Relaxed structures: Sc2MoSi2

In Sc2MoSi2, one Sc atom in 12 was replaced by Nb, Lu or Ta. All runs used one cell of 30 atoms, in which the atoms and the lattice relaxed.

Sc2MoSi2 (P4/mbm), relaxed in PBEsol:
{"group": "P4/mbm", "cell": {"a": 6.651, "c": 3.777}, "sites": [["Mo", "2b", 0, 0, 0.5], ["Sc", "4g", 0.1764, 0.6764, 0], ["Si", "4h", 0.1284, 0.3716, 0.5]]}

Sc2MoSi2 (P4/mbm), relaxed in HSE06:
{"group": "P4/mbm", "cell": {"a": 6.655, "c": 3.849}, "sites": [["Mo", "2b", 0, 0, 0.5], ["Sc", "4g", 0.1774, 0.6774, 0], ["Si", "4h", 0.1283, 0.3717, 0.5]]}

Nb substituting for Sc in Sc2MoSi2 (P4/mbm), 1 in 12, relaxed in r2SCAN:
{"group": "Amm2", "cell": {"a": 11.437, "b": 9.434, "c": 9.426}, "sites": [["Mo", "4e", 0.5, 0.2496, 0.2502], ["Mo", "8f", 0.1605, 0.2479, 0.7497], ["Nb", "2a", 0, 0, 0.6772], ["Sc", "2a", 0, 0, 0.3256], ["Sc", "4c", 0.3321, 0, 0.677], ["Sc", "4c", 0.3325, 0, 0.3235], ["Sc", "4d", 0, 0.176, 0.9986], ["Sc", "8f", 0.3322, 0.1772, 0.9993], ["Si", "2b", 0.5, 0, 0.1276], ["Si", "2b", 0.5, 0, 0.8723], ["Si", "4c", 0.163, 0, 0.8712], ["Si", "4c", 0.1652, 0, 0.1277], ["Si", "4e", 0.5, 0.1278, 0.5005], ["Si", "8f", 0.164, 0.127, 0.501]]}

Nb substituting for Sc in Sc2MoSi2 (P4/mbm), 1 in 12, relaxed in PBEsol:
{"group": "Amm2", "cell": {"a": 11.261, "b": 9.385, "c": 9.379}, "sites": [["Mo", "4e", 0.5, 0.2496, 0.2503], ["Mo", "8f", 0.1605, 0.2483, 0.7497], ["Nb", "2a", 0, 0, 0.676], ["Sc", "2a", 0, 0, 0.3261], ["Sc", "4c", 0.3321, 0, 0.6764], ["Sc", "4c", 0.3326, 0, 0.3243], ["Sc", "4d", 0, 0.1757, 0.9988], ["Sc", "8f", 0.3321, 0.1766, 0.9992], ["Si", "2b", 0.5, 0, 0.1281], ["Si", "2b", 0.5, 0, 0.8717], ["Si", "4c", 0.1632, 0, 0.8708], ["Si", "4c", 0.1653, 0, 0.1283], ["Si", "4e", 0.5, 0.1283, 0.5006], ["Si", "8f", 0.1642, 0.1275, 0.5009]]}

Nb substituting for Sc in Sc2MoSi2 (P4/mbm), 1 in 12, relaxed in HSE06:
{"group": "Amm2", "cell": {"a": 11.449, "b": 9.393, "c": 9.389}, "sites": [["Mo", "4e", 0.5, 0.2494, 0.2501], ["Mo", "8f", 0.1605, 0.2476, 0.7497], ["Nb", "2a", 0, 0, 0.6781], ["Sc", "2a", 0, 0, 0.3255], ["Sc", "4c", 0.332, 0, 0.6774], ["Sc", "4c", 0.3324, 0, 0.3233], ["Sc", "4d", 0, 0.1759, 0.9981], ["Sc", "8f", 0.3323, 0.1776, 0.9993], ["Si", "2b", 0.5, 0, 0.1281], ["Si", "2b", 0.5, 0, 0.8721], ["Si", "4c", 0.1627, 0, 0.8707], ["Si", "4c", 0.1651, 0, 0.1281], ["Si", "4e", 0.5, 0.1281, 0.5005], ["Si", "8f", 0.1638, 0.1275, 0.501]]}

Lu substituting for Sc in Sc2MoSi2 (P4/mbm), 1 in 12, relaxed in r2SCAN:
{"group": "Amm2", "cell": {"a": 11.567, "b": 9.457, "c": 9.48}, "sites": [["Lu", "2a", 0, 0, 0.678], ["Mo", "4e", 0.5, 0.2497, 0.7503], ["Mo", "8f", 0.1691, 0.2493, 0.2495], ["Sc", "2a", 0, 0, 0.3222], ["Sc", "4c", 0.3333, 0, 0.677], ["Sc", "4c", 0.3344, 0, 0.3228], ["Sc", "4d", 0, 0.1769, 0.0007], ["Sc", "8f", 0.3345, 0.177, 0.0004], ["Si", "2b", 0.5, 0, 0.1277], ["Si", "2b", 0.5, 0, 0.8717], ["Si", "4c", 0.1675, 0, 0.1287], ["Si", "4c", 0.1696, 0, 0.8748], ["Si", "4e", 0.5, 0.1277, 0.5002], ["Si", "8f", 0.1683, 0.1286, 0.498]]}

Lu substituting for Sc in Sc2MoSi2 (P4/mbm), 1 in 12, relaxed in PBEsol:
{"group": "Amm2", "cell": {"a": 11.382, "b": 9.407, "c": 9.432}, "sites": [["Lu", "2a", 0, 0, 0.6774], ["Mo", "4e", 0.5, 0.2498, 0.7502], ["Mo", "8f", 0.1694, 0.2496, 0.2494], ["Sc", "2a", 0, 0, 0.3229], ["Sc", "4c", 0.3335, 0, 0.6763], ["Sc", "4c", 0.3344, 0, 0.3234], ["Sc", "4d", 0, 0.1761, 0.0007], ["Sc", "8f", 0.3345, 0.1763, 0.0006], ["Si", "2b", 0.5, 0, 0.1282], ["Si", "2b", 0.5, 0, 0.8713], ["Si", "4c", 0.1675, 0, 0.1293], ["Si", "4c", 0.1698, 0, 0.8743], ["Si", "4e", 0.5, 0.1283, 0.5002], ["Si", "8f", 0.1683, 0.1291, 0.4978]]}

Lu substituting for Sc in Sc2MoSi2 (P4/mbm), 1 in 12, relaxed in HSE06:
{"group": "Amm2", "cell": {"a": 11.598, "b": 9.417, "c": 9.442}, "sites": [["Lu", "2a", 0, 0, 0.6788], ["Mo", "4e", 0.5, 0.2495, 0.7505], ["Mo", "8f", 0.1694, 0.2488, 0.2492], ["Sc", "2a", 0, 0, 0.3218], ["Sc", "4c", 0.3332, 0, 0.6774], ["Sc", "4c", 0.3345, 0, 0.3224], ["Sc", "4d", 0, 0.1774, 0.0007], ["Sc", "8f", 0.3347, 0.1773, 0.0004], ["Si", "2b", 0.5, 0, 0.1279], ["Si", "2b", 0.5, 0, 0.8711], ["Si", "4c", 0.1678, 0, 0.1294], ["Si", "4c", 0.17, 0, 0.8749], ["Si", "4e", 0.5, 0.128, 0.5004], ["Si", "8f", 0.1686, 0.1291, 0.4977]]}

Ta substituting for Sc in Sc2MoSi2 (P4/mbm), 1 in 12, relaxed in r2SCAN:
{"group": "Amm2", "cell": {"a": 11.436, "b": 9.427, "c": 9.423}, "sites": [["Mo", "4e", 0.5, 0.2496, 0.2501], ["Mo", "8f", 0.1595, 0.2472, 0.7496], ["Sc", "2a", 0, 0, 0.3254], ["Sc", "4c", 0.3322, 0, 0.677], ["Sc", "4c", 0.3324, 0, 0.3235], ["Sc", "4d", 0, 0.176, 0.9986], ["Sc", "8f", 0.332, 0.1772, 0.9994], ["Si", "2b", 0.5, 0, 0.1278], ["Si", "2b", 0.5, 0, 0.8724], ["Si", "4c", 0.163, 0, 0.8711], ["Si", "4c", 0.165, 0, 0.1276], ["Si", "4e", 0.5, 0.1278, 0.5003], ["Si", "8f", 0.1637, 0.1269, 0.501], ["Ta", "2a", 0, 0, 0.6778]]}

Ta substituting for Sc in Sc2MoSi2 (P4/mbm), 1 in 12, relaxed in PBEsol:
{"group": "Amm2", "cell": {"a": 11.265, "b": 9.378, "c": 9.376}, "sites": [["Mo", "4e", 0.5, 0.2497, 0.2502], ["Mo", "8f", 0.16, 0.2477, 0.7496], ["Sc", "2a", 0, 0, 0.326], ["Sc", "4c", 0.3322, 0, 0.6764], ["Sc", "4c", 0.3325, 0, 0.3242], ["Sc", "4d", 0, 0.1756, 0.9988], ["Sc", "8f", 0.332, 0.1766, 0.9993], ["Si", "2b", 0.5, 0, 0.1281], ["Si", "2b", 0.5, 0, 0.8719], ["Si", "4c", 0.1634, 0, 0.871], ["Si", "4c", 0.1651, 0, 0.1283], ["Si", "4e", 0.5, 0.1283, 0.5005], ["Si", "8f", 0.164, 0.1275, 0.5008], ["Ta", "2a", 0, 0, 0.6767]]}

Ta substituting for Sc in Sc2MoSi2 (P4/mbm), 1 in 12, relaxed in HSE06:
{"group": "Amm2", "cell": {"a": 11.451, "b": 9.386, "c": 9.387}, "sites": [["Mo", "4e", 0.5, 0.2493, 0.2499], ["Mo", "8f", 0.1598, 0.2469, 0.7496], ["Sc", "2a", 0, 0, 0.3252], ["Sc", "4c", 0.3322, 0, 0.6774], ["Sc", "4c", 0.3323, 0, 0.3232], ["Sc", "4d", 0, 0.1759, 0.9983], ["Sc", "8f", 0.3322, 0.1776, 0.9994], ["Si", "2b", 0.5, 0, 0.1282], ["Si", "2b", 0.5, 0, 0.8722], ["Si", "4c", 0.1631, 0, 0.871], ["Si", "4c", 0.1651, 0, 0.1281], ["Si", "4e", 0.5, 0.1281, 0.5003], ["Si", "8f", 0.1637, 0.1274, 0.5008], ["Ta", "2a", 0, 0, 0.6787]]}
